Relaxed structures: La6In2O

One point defect at a time was put into La6In2O: In vacancy; La-on-In antisite. The perfect cell has 36 atoms. Its lattice was held, and the atoms relaxed.

La6In2O (Fm-3m), relaxed in r2SCAN:
{"group": "Fm-3m", "cell": {"a": 10.259}, "sites": [["In", "8c", 0.25, 0.25, 0.25], ["La", "24e", 0, 0, 0.2464], ["O", "4a", 0, 0, 0]]}

La6In2O (Fm-3m), relaxed in PBEsol:
{"group": "Fm-3m", "cell": {"a": 10.067}, "sites": [["In", "8c", 0.25, 0.25, 0.25], ["La", "24e", 0, 0, 0.2477], ["O", "4a", 0, 0, 0]]}

La6In2O (Fm-3m), relaxed in r2SCAN+SOC:
{"group": "Fm-3m", "cell": {"a": 10.262}, "sites": [["In", "8c", 0.25, 0.25, 0.25], ["La", "24e", 0, 0, 0.2464], ["O", "4a", 0, 0, 0]]}

A neutral In vacancy in La6In2O (Fm-3m), 36-atom cell, relaxed in r2SCAN:
{"group": "P-43m", "cell": {"a": 10.259}, "sites": [["In", "1b", 0.5, 0.5, 0.5], ["In", "3c", 0, 0.5, 0.5], ["In", "3d", 0, 0, 0.5], ["La", "12i", 0.0087, 0.2521, 0.2521], ["La", "12i", 0.2491, 0.2491, 0.5], ["O", "4e", 0.2572, 0.2572, 0.2572]]}

A neutral In vacancy in La6In2O (Fm-3m), 36-atom cell, relaxed in PBEsol:
{"group": "P-43m", "cell": {"a": 10.067}, "sites": [["In", "1b", 0.5, 0.5, 0.5], ["In", "3c", 0, 0.5, 0.5], ["In", "3d", 0, 0, 0.5], ["La", "12i", 0.0061, 0.2527, 0.2527], ["La", "12i", 0.2492, 0.2492, 0.5004], ["O", "4e", 0.2546, 0.2546, 0.2546]]}

A neutral In vacancy in La6In2O (Fm-3m), 36-atom cell, relaxed in r2SCAN+SOC:
{"group": "P-43m", "cell": {"a": 10.262}, "sites": [["In", "1b", 0.5, 0.5, 0.5], ["In", "3c", 0, 0.5, 0.5], ["In", "3d", 0, 0, 0.5], ["La", "12i", 0.008, 0.2528, 0.2528], ["La", "12i", 0.2492, 0.2492, 0.4997], ["O", "4e", 0.2559, 0.2559, 0.2559]]}

A neutral La-on-In antisite in La6In2O (Fm-3m), 36-atom cell, relaxed in r2SCAN:
{"group": "P-43m", "cell": {"a": 10.259}, "sites": [["In", "1b", 0.5, 0.5, 0.5], ["In", "3c", 0, 0.5, 0.5], ["In", "3d", 0, 0, 0.5], ["La", "1a", 0, 0, 0], ["La", "12i", 0.006, 0.2511, 0.2511], ["La", "12i", 0.2466, 0.2466, 0.4991], ["O", "4e", 0.2592, 0.2592, 0.2592]]}

A neutral La-on-In antisite in La6In2O (Fm-3m), 36-atom cell, relaxed in PBEsol:
{"group": "P-43m", "cell": {"a": 10.067}, "sites": [["In", "1b", 0.5, 0.5, 0.5], ["In", "3c", 0, 0.5, 0.5], ["In", "3d", 0, 0, 0.5], ["La", "1a", 0, 0, 0], ["La", "12i", 0.0044, 0.2516, 0.2516], ["La", "12i", 0.2468, 0.2468, 0.5001], ["O", "4e", 0.2575, 0.2575, 0.2575]]}

A neutral La-on-In antisite in La6In2O (Fm-3m), 36-atom cell, relaxed in r2SCAN+SOC:
{"group": "P-43m", "cell": {"a": 10.262}, "sites": [["In", "1b", 0.5, 0.5, 0.5], ["In", "3c", 0, 0.5, 0.5], ["In", "3d", 0, 0, 0.5], ["La", "1a", 0, 0, 0], ["La", "12i", 0.0064, 0.2514, 0.2514], ["La", "12i", 0.2467, 0.2467, 0.4992], ["O", "4e", 0.2595, 0.2595, 0.2595]]}
